Relaxed structures: Li8HfO6

Biaxial strain was applied to Li8HfO6 in the (0001) plane. Positive strain is tensile. Indices refer to the conventional cell of the ordered crystal (R-3). The atoms and the rest of the lattice relaxed, so that the only stress is the imposed one.

Li8HfO6 (R-3), +1.2% biaxial strain in the (0001) plane, relaxed in PBEsol (VASP):
{"group": "R-3", "cell": {"a": 5.506, "c": 15.225}, "sites": [["Hf", "3a", 0, 0, 0], ["Li", "6c", 0, 0, 0.3452], ["Li", "18f", 0.0199, 0.6431, 0.8789], ["O", "18f", 0.012, 0.6977, 0.0808]]}

Li8HfO6 (R-3), +2.4% biaxial strain in the (0001) plane, relaxed in PBEsol (VASP):
{"group": "R-3", "cell": {"a": 5.572, "c": 15.117}, "sites": [["Hf", "3a", 0, 0, 0], ["Li", "6c", 0, 0, 0.3469], ["Li", "18f", 0.0215, 0.379, 0.8791], ["O", "18f", 0.0134, 0.3135, 0.0809]]}

Li8HfO6 (R-3), +3.6% biaxial strain in the (0001) plane, relaxed in PBEsol (VASP):
{"group": "R-3", "cell": {"a": 5.637, "c": 15.01}, "sites": [["Hf", "3a", 0, 0, 0], ["Li", "6c", 0, 0, 0.3486], ["Li", "18f", 0.0231, 0.642, 0.8793], ["O", "18f", 0.0147, 0.7021, 0.0809]]}

Li8HfO6 (R-3), +3.6% biaxial strain in the (0001) plane, other dimensions held, relaxed in PBEsol (VASP):
{"group": "R-3", "cell": {"a": 5.637, "c": 15.334}, "sites": [["Hf", "3a", 0, 0, 0], ["Li", "6c", 0, 0, 0.3491], ["Li", "18f", 0.0229, 0.6427, 0.8793], ["O", "18f", 0.015, 0.7034, 0.0808]]}
